Relaxed structures: Li6GeMoO8

The amount of F in Li6GeMoO8 was varied, by putting it in place of one O atom (next to 5 Li and 1 Mo) in cells of 32 and 16 atoms. In each cell the atoms and the lattice relaxed.

F substituting for O (next to 5 Li and 1 Mo) in Li6GeMoO8 (P2), 6.25% F, spin-polarized, relaxed in PBE (Quantum ESPRESSO):
32
Lattice="3.3558 0.0821 4.869 0.0764 6.0018 0.0499 -6.786 -0.0448 4.7604" pbc="T T T"
Li 0.037 2.33 0.067
O 0.815 3.81 1.202
Li -0.874 0.664 2.438
Li -0.808 3.639 2.426
Li 1.639 5.183 2.539
O -4.833 2.096 3.695
O 0.132 2.174 3.665
O -2.428 3.808 3.667
O -5.124 5.288 3.713
O -2.508 0.572 3.777
O 2.4 0.663 3.82
O -0.014 5.393 3.836
Mo -4.358 0.656 4.688
Ge -1.652 5.07 4.733
Li -1.718 2.331 4.798
Li -4.199 3.714 4.821
Mo 0.815 1 4.884
Li 0.851 3.916 4.882
Ge 3.341 5.107 4.964
O -5.938 0.492 5.793
O -0.711 0.758 5.94
O -3.261 5.413 5.905
O 1.594 2.202 6.029
O -0.941 3.937 5.99
O 1.776 5.395 5.986
F -3.445 2.179 6.074
Li -2.572 0.737 7.156
Li -2.508 3.938 7.247
Li 0.111 5.191 7.207
Li -5.026 2.598 7.264
Li 0.002 2.639 7.262
O -4.113 3.86 8.507

F substituting for O (next to 5 Li and 1 Mo) in Li6GeMoO8 (P2), 12.5% F, spin-polarized, relaxed in PBE (Quantum ESPRESSO):
16
Lattice="-5.1202 -0.0863 -0.0385 1.747 -0.0522 -4.8195 -0.1033 -5.9741 -0.1017" pbc="T T T"
Li -3.434 -3.791 -4.856
Li -0.843 -2.335 -4.837
Ge 1.676 -0.968 -4.825
O -2.604 -5.538 -3.963
O 0.063 -0.673 -3.776
F -0.114 -3.868 -3.667
O -2.65 -2.274 -3.72
Li 0.624 -5.321 -2.537
Li -1.664 -0.914 -2.486
Li -1.661 -3.458 -2.41
Li -4.19 -2.311 -2.394
O -0.965 -5.411 -1.201
O -3.28 -3.855 -1.219
O -0.766 -2.178 -1.161
O -3.488 -0.743 -1.17
Mo -2.77 -5.313 -0.275
